Relaxed structures: Sr7Ca3

Films of Sr7Ca3 were cut with (001) or (100) faces. Each has the bulk's composition, and bare surfaces. Indices refer to the conventional cell of the ordered crystal (P-1). On the cubic axes of the simpler crystal in which Ca and Sr aren't told apart, (001) is of the type {110} and (100) is of the type {511}. The in-plane lattice was held at the bulk's, and all atoms relaxed.

Sr7Ca3 (P-1), relaxed in r2SCAN+D3(BJ):
{"group": "P-1", "cell": {"a": 5.83, "b": 8.375, "c": 11.075, "alpha": 101.04, "beta": 105.11, "gamma": 90.06}, "sites": [["Ca", "1c", 0, 0.5, 0], ["Ca", "2i", 0.2023, 0.0983, 0.4046], ["Sr", "1a", 0, 0, 0], ["Sr", "2i", 0.2004, 0.6039, 0.4009], ["Sr", "2i", 0.3981, 0.1977, 0.7963], ["Sr", "2i", 0.4002, 0.7002, 0.8003]]}

The (001) surface of Sr7Ca3 (P-1), 10.2 Å film, relaxed in r2SCAN:
10
Lattice="5.8743 0.0088 0 -0.0207 8.4379 0 0 0 21.2802" pbc="T T F"
Sr 2.912 6.33 6.363
Ca 2.923 2.111 6.585
Sr 5.855 4.243 8.537
Sr 5.844 8.426 8.537
Sr 2.923 2.111 10.64
Ca 2.912 6.33 10.64
Sr 5.855 4.243 12.743
Sr 5.844 8.426 12.743
Ca 2.923 2.111 14.695
Sr 2.912 6.33 14.917

The (001) surface of Sr7Ca3 (P-1), 10.2 Å film, relaxed in PBEsol:
10
Lattice="5.7588 0.0104 0 -0.0176 8.19 0 0 0 21.2802" pbc="T T F"
Sr 2.857 6.147 6.479
Ca 2.866 2.052 6.69
Sr 5.741 4.117 8.596
Sr 5.732 8.186 8.595
Sr 2.866 2.05 10.64
Ca 2.857 6.145 10.64
Sr 5.741 4.114 12.685
Sr 5.732 8.183 12.685
Ca 2.866 2.048 14.59
Sr 2.857 6.143 14.801

The (001) surface of Sr7Ca3 (P-1), 10.2 Å film, relaxed in r2SCAN+D3(BJ):
10
Lattice="5.8294 0.0086 0 -0.0207 8.3751 0 0 0 21.2802" pbc="T T F"
Sr 2.89 6.283 6.358
Ca 2.9 2.095 6.584
Sr 5.81 4.212 8.545
Sr 5.799 8.363 8.545
Sr 2.9 2.095 10.64
Ca 2.89 6.283 10.64
Sr 5.81 4.211 12.735
Sr 5.799 8.362 12.735
Ca 2.9 2.095 14.696
Sr 2.89 6.282 14.922

The (100) surface of Sr7Ca3 (P-1), 11.1 Å film, relaxed in r2SCAN:
20
Lattice="8.4379 -0.0166 0 -2.1164 10.9598 0 0 0 22.9901" pbc="T T F"
Sr 0.663 8.666 6.319
Sr 4.913 8.792 6.427
Sr 3.261 4.948 7.451
Ca 7.462 4.979 7.634
Sr 0.987 1.128 8.308
Ca 5.216 1.166 8.33
Ca 6.685 8.103 9.79
Sr 2.415 8.304 9.764
Sr 5.398 4.258 11.033
Sr 1.163 4.416 11.104
Sr 7.336 0.368 11.886
Sr 3.102 0.526 11.957
Sr 3.967 7.44 13.226
Ca -0.302 7.641 13.2
Ca 3.283 3.618 14.66
Sr 7.513 3.657 14.682
Ca -1.079 10.766 15.356
Sr 3.122 10.797 15.539
Sr 1.47 6.952 16.563
Sr 5.719 7.078 16.671

The (100) surface of Sr7Ca3 (P-1), 11.1 Å film, relaxed in PBEsol:
20
Lattice="8.19 -0.0045 0 -2.0391 10.6365 0 0 0 22.9901" pbc="T T F"
Sr 0.671 8.39 6.404
Sr 4.793 8.49 6.505
Sr 3.145 4.764 7.502
Ca 7.223 4.829 7.691
Sr 0.977 1.063 8.381
Ca 5.088 1.096 8.411
Ca 6.51 7.884 9.816
Sr 2.376 8.018 9.781
Sr 5.219 4.164 11.036
Sr 1.113 4.275 11.092
Sr 7.143 0.381 11.898
Sr 3.037 0.493 11.955
Sr 3.841 7.275 13.209
Ca -0.293 7.409 13.174
Ca 3.168 3.561 14.579
Sr 7.279 3.593 14.61
Ca -1.006 10.464 15.299
Sr 3.072 10.529 15.489
Sr 1.424 6.803 16.485
Sr 5.546 6.903 16.586

The (100) surface of Sr7Ca3 (P-1), 11.1 Å film, relaxed in r2SCAN+D3(BJ):
20
Lattice="8.3751 -0.0172 0 -2.1016 10.874 0 0 0 22.9901" pbc="T T F"
Sr 0.67 8.611 6.324
Sr 4.887 8.724 6.432
Sr 3.242 4.899 7.449
Ca 7.411 4.943 7.642
Sr 0.989 1.12 8.324
Ca 5.189 1.155 8.345
Ca 6.635 8.048 9.797
Sr 2.4 8.228 9.764
Sr 5.353 4.234 11.032
Sr 1.153 4.378 11.1
Sr 7.283 0.369 11.891
Sr 3.082 0.513 11.958
Sr 3.934 7.392 13.226
Ca -0.301 7.573 13.194
Ca 3.247 3.592 14.646
Sr 7.446 3.626 14.666
Ca -1.077 10.678 15.349
Sr 3.092 10.721 15.542
Sr 1.447 6.896 16.558
Sr 5.664 7.009 16.666
